Relaxed structures: AlB3N4

In AlB3N4, every Al atom was replaced by Sc or In. Each began in the structure of AlB3N4, and the atoms and the lattice relaxed within its symmetry.

AlB3N4 (Pmm2), unstable to distortion according to a learned potential, relaxed in PBE+D3(BJ) (VASP):
{"group": "Pmm2", "cell": {"a": 2.639, "b": 6.643, "c": 4.705}, "sites": [["Al", "1c", 0.5, 0, 0.4728], ["B", "1a", 0, 0, 0.9775], ["B", "1b", 0, 0.5, 0.0192], ["B", "1d", 0.5, 0.5, 0.5224], ["N", "1a", 0, 0, 0.6871], ["N", "1b", 0, 0.5, 0.3546], ["N", "1c", 0.5, 0, 0.1123], ["N", "1d", 0.5, 0.5, 0.8539]]}

ScB3N4 (Pmm2), unstable to distortion according to a learned potential, relaxed in PBE+D3(BJ) (VASP):
{"group": "Pmm2", "cell": {"a": 2.633, "b": 6.029, "c": 5.354}, "sites": [["B", "1a", 0, 0, 0.9653], ["B", "1b", 0, 0.5, 0.9683], ["B", "1d", 0.5, 0.5, 0.5464], ["N", "1a", 0, 0, 0.7028], ["N", "1b", 0, 0.5, 0.4197], ["N", "1c", 0.5, 0, 0.0863], ["N", "1d", 0.5, 0.5, 0.8555], ["Sc", "1c", 0.5, 0, 0.4557]]}

InB3N4 (Pmm2), unstable to distortion according to a learned potential, relaxed in PBE+D3(BJ) (VASP):
{"group": "Pmm2", "cell": {"a": 2.67, "b": 6.519, "c": 5.242}, "sites": [["B", "1a", 0, 0, 0.9798], ["B", "1b", 0, 0.5, 0.9777], ["B", "1d", 0.5, 0.5, 0.5222], ["In", "1c", 0.5, 0, 0.4614], ["N", "1a", 0, 0, 0.7229], ["N", "1b", 0, 0.5, 0.3884], ["N", "1c", 0.5, 0, 0.0966], ["N", "1d", 0.5, 0.5, 0.8509]]}

ScB3N4 (Pmm2), held on the lattice of AlB3N4, relaxed in PBE+D3(BJ) (VASP):
{"group": "Pmm2", "cell": {"a": 2.639, "b": 6.643, "c": 4.705}, "sites": [["B", "1a", 0, 0, 0.9757], ["B", "1b", 0, 0.5, 0.0306], ["B", "1d", 0.5, 0.5, 0.5358], ["N", "1a", 0, 0, 0.6954], ["N", "1b", 0, 0.5, 0.3678], ["N", "1c", 0.5, 0, 0.0747], ["N", "1d", 0.5, 0.5, 0.8668], ["Sc", "1c", 0.5, 0, 0.4531]]}
